Relaxed structures: InAl2B2As5

In InAl2B2As5, every In atom was replaced by Ga or Sb. Each began in the structure of InAl2B2As5, and the atoms and the lattice relaxed within its symmetry.

InAl2B2As5 (R3m), relaxed in r2SCAN (VASP):
{"group": "R3m", "cell": {"a": 3.819, "c": 48.076}, "sites": [["Al", "3a", 0, 0, 0.201], ["Al", "3a", 0, 0, 0.9948], ["As", "3a", 0, 0, 0.045], ["As", "3a", 0, 0, 0.2521], ["As", "3a", 0, 0, 0.4584], ["As", "3a", 0, 0, 0.6422], ["As", "3a", 0, 0, 0.8483], ["B", "3a", 0, 0, 0.599], ["B", "3a", 0, 0, 0.8051], ["In", "3a", 0, 0, 0.4039]]}

InAl2B2As5 (R3m), relaxed in PBEsol (VASP):
{"group": "R3m", "cell": {"a": 3.8, "c": 48.154}, "sites": [["Al", "3a", 0, 0, 0.0051], ["Al", "3a", 0, 0, 0.7988], ["As", "3a", 0, 0, 0.152], ["As", "3a", 0, 0, 0.3582], ["As", "3a", 0, 0, 0.5413], ["As", "3a", 0, 0, 0.7477], ["As", "3a", 0, 0, 0.9549], ["B", "3a", 0, 0, 0.1951], ["B", "3a", 0, 0, 0.4013], ["In", "3a", 0, 0, 0.5956]]}

InAl2B2As5 (R3m), relaxed in N12 (VASP):
{"group": "R3m", "cell": {"a": 3.778, "c": 47.79}, "sites": [["Al", "3a", 0, 0, 0.2013], ["Al", "3a", 0, 0, 0.9947], ["As", "3a", 0, 0, 0.0448], ["As", "3a", 0, 0, 0.2523], ["As", "3a", 0, 0, 0.4587], ["As", "3a", 0, 0, 0.6419], ["As", "3a", 0, 0, 0.8483], ["B", "3a", 0, 0, 0.5988], ["B", "3a", 0, 0, 0.8051], ["In", "3a", 0, 0, 0.4041]]}

GaAl2B2As5 (R3m), relaxed in PBEsol (VASP):
{"group": "R3m", "cell": {"a": 3.749, "c": 47.061}, "sites": [["Al", "3a", 0, 0, 0.2002], ["Al", "3a", 0, 0, 0.9978], ["As", "3a", 0, 0, 0.0495], ["As", "3a", 0, 0, 0.2526], ["As", "3a", 0, 0, 0.4552], ["As", "3a", 0, 0, 0.6436], ["As", "3a", 0, 0, 0.8461], ["B", "3a", 0, 0, 0.5996], ["B", "3a", 0, 0, 0.802], ["Ga", "3a", 0, 0, 0.4033]]}

GaAl2B2As5 (R3m), relaxed in N12 (VASP):
{"group": "R3m", "cell": {"a": 3.727, "c": 46.716}, "sites": [["Al", "3a", 0, 0, 0.0023], ["Al", "3a", 0, 0, 0.7997], ["As", "3a", 0, 0, 0.1536], ["As", "3a", 0, 0, 0.3562], ["As", "3a", 0, 0, 0.5448], ["As", "3a", 0, 0, 0.7475], ["As", "3a", 0, 0, 0.9507], ["B", "3a", 0, 0, 0.1979], ["B", "3a", 0, 0, 0.4004], ["Ga", "3a", 0, 0, 0.5969]]}

SbAl2B2As5 (R3m), unstable to distortion according to a learned potential, relaxed in PBEsol (VASP):
{"group": "R3m", "cell": {"a": 3.682, "c": 51.6}, "sites": [["Al", "3a", 0, 0, 0.0088], ["Al", "3a", 0, 0, 0.7961], ["As", "3a", 0, 0, 0.1499], ["As", "3a", 0, 0, 0.3622], ["As", "3a", 0, 0, 0.5357], ["As", "3a", 0, 0, 0.7482], ["As", "3a", 0, 0, 0.9608], ["B", "3a", 0, 0, 0.1903], ["B", "3a", 0, 0, 0.4025], ["Sb", "3a", 0, 0, 0.5956]]}

SbAl2B2As5 (R3m), unstable to distortion according to a learned potential, relaxed in N12 (VASP):
{"group": "R3m", "cell": {"a": 3.652, "c": 51.508}, "sites": [["Al", "3a", 0, 0, 0.2044], ["Al", "3a", 0, 0, 0.9908], ["As", "3a", 0, 0, 0.0384], ["As", "3a", 0, 0, 0.2519], ["As", "3a", 0, 0, 0.4649], ["As", "3a", 0, 0, 0.6378], ["As", "3a", 0, 0, 0.8507], ["B", "3a", 0, 0, 0.5976], ["B", "3a", 0, 0, 0.8104], ["Sb", "3a", 0, 0, 0.4031]]}

GaAl2B2As5 (R3m), held on the lattice of InAl2B2As5, relaxed in r2SCAN (VASP):
{"group": "R3m", "cell": {"a": 3.82, "c": 48.063}, "sites": [["Al", "3a", 0, 0, 0.0025], ["Al", "3a", 0, 0, 0.8001], ["As", "3a", 0, 0, 0.1536], ["As", "3a", 0, 0, 0.356], ["As", "3a", 0, 0, 0.545], ["As", "3a", 0, 0, 0.7476], ["As", "3a", 0, 0, 0.9506], ["B", "3a", 0, 0, 0.1976], ["B", "3a", 0, 0, 0.3999], ["Ga", "3a", 0, 0, 0.5971]]}

GaAl2B2As5 (R3m), held on the lattice of InAl2B2As5, relaxed in PBEsol (VASP):
{"group": "R3m", "cell": {"a": 3.801, "c": 48.135}, "sites": [["Al", "3a", 0, 0, 0.0024], ["Al", "3a", 0, 0, 0.7999], ["As", "3a", 0, 0, 0.1539], ["As", "3a", 0, 0, 0.3564], ["As", "3a", 0, 0, 0.5448], ["As", "3a", 0, 0, 0.7474], ["As", "3a", 0, 0, 0.9505], ["B", "3a", 0, 0, 0.1977], ["B", "3a", 0, 0, 0.4001], ["Ga", "3a", 0, 0, 0.5968]]}

GaAl2B2As5 (R3m), held on the lattice of InAl2B2As5, relaxed in N12 (VASP):
{"group": "R3m", "cell": {"a": 3.779, "c": 47.775}, "sites": [["Al", "3a", 0, 0, 0.2], ["Al", "3a", 0, 0, 0.9975], ["As", "3a", 0, 0, 0.0493], ["As", "3a", 0, 0, 0.2524], ["As", "3a", 0, 0, 0.4552], ["As", "3a", 0, 0, 0.6438], ["As", "3a", 0, 0, 0.8463], ["B", "3a", 0, 0, 0.5998], ["B", "3a", 0, 0, 0.8024], ["Ga", "3a", 0, 0, 0.4031]]}
